Magnetic moments of V4MnB2Ge (I4/mcm)

The starting structure is that of MnFe4B2Si (I4/mcm), with Fe replaced by V, and Si replaced by Ge.

VASP relaxed the atoms and the lattice in PBE, with PBE PAW potentials (B, V_pv, Mn_pv, Ge_d), a 520 eV cutoff, Gaussian smearing of 0.1 eV and 6×6×6 k-points along the computed cell's own vectors. The spins are collinear and spin–orbit coupling is left out, so no moment has an orbital part. An atom's moment is the part within a sphere round it, so the atoms' moments needn't add up to the cell's. In a test, such moments on V to Ni lay typically 0.2 to 0.4 μB from measured ordered moments. In a test, a search of spin orders like the one below ended with antiparallel spins for three in four known antiferromagnets, and with parallel ones for seven in eight ferromagnets.

Computing times, on virtual CPUs of a shared Intel Xeon server
Method | k-points | Work | Runs | Total CPU time
PBE (VASP) | 6×6×6 | 1 cell of 16 atoms, relaxed | 5 | 97 min
A total includes any relaxation, mostly from another method's geometry, and further runs for band edges, spin states, other properties or references, whose cells and meshes can differ.

The PBE formation energy is against the pure elements, each relaxed by the same method, and has no fitted corrections. In a test on known compounds, such values lay typically 0.05 eV per atom from measured enthalpies, and over 0.18 in one case of ten. It doesn't show whether the crystal is stable against other compounds.

The crystal is tetragonal (I4/mcm). Its 16-atom cell in JSON:
{"lattice_angstrom": [[-2.8622, 2.8622, 5.4423], [2.8622, -2.8622, 5.4423], [2.8622, 2.8622, -5.4423]], "species": ["B", "B", "B", "B", "V", "V", "V", "V", "V", "V", "V", "V", "Mn", "Mn", "Ge", "Ge"], "fractional": [[0.8799, 0.3799, 0.2599], [0.1201, 0.6201, 0.7402], [0.3799, 0.1201, 0.5], [0.6201, 0.8799, 0.5], [0.531, 0.031, 0.8331], [0.1979, 0.6979, 0.1669], [0.031, 0.1979, 0.5], [0.6979, 0.531, 0.5], [0.469, 0.969, 0.1669], [0.8021, 0.3021, 0.8331], [0.969, 0.8021, 0.5], [0.3021, 0.469, 0.5], [0.5, 0.5, 0.0], [0.0, 0.0, 0.0], [0.25, 0.25, 0.0], [0.75, 0.75, 0.0]]}

Spin moments in μB, in the same order of atoms:
PBE: 0.00 0.00 0.00 0.00 0.00 0.00 0.00 0.00 0.00 0.00 0.00 0.00 0.87 −0.87 0.00 0.00

Property | Method and value
Net spin moment of the 16-atom cell | PBE gives 0.00 μB
Formation energy | PBE gives −0.565 eV/atom
Volume | PBE gives 11.15 Å³ per atom

In PBE the state given has antiparallel spins that cancel, and no gap or one of under 0.1 eV. Its spins started with sizes of 4 μB on Mn. The crystal was first relaxed from a start with parallel spins, and one other pattern of signs was then tried at that geometry. That lay 6 meV per atom of Mn below the first state, so it was relaxed in its turn and is the one given. The first had parallel spins, with a net moment of 1.55 μB for this cell. So small a difference leaves the true order open. The relaxation kept the symmetry of the atoms and their starting spins. Any distortions of under 0.02 Å were then averaged out.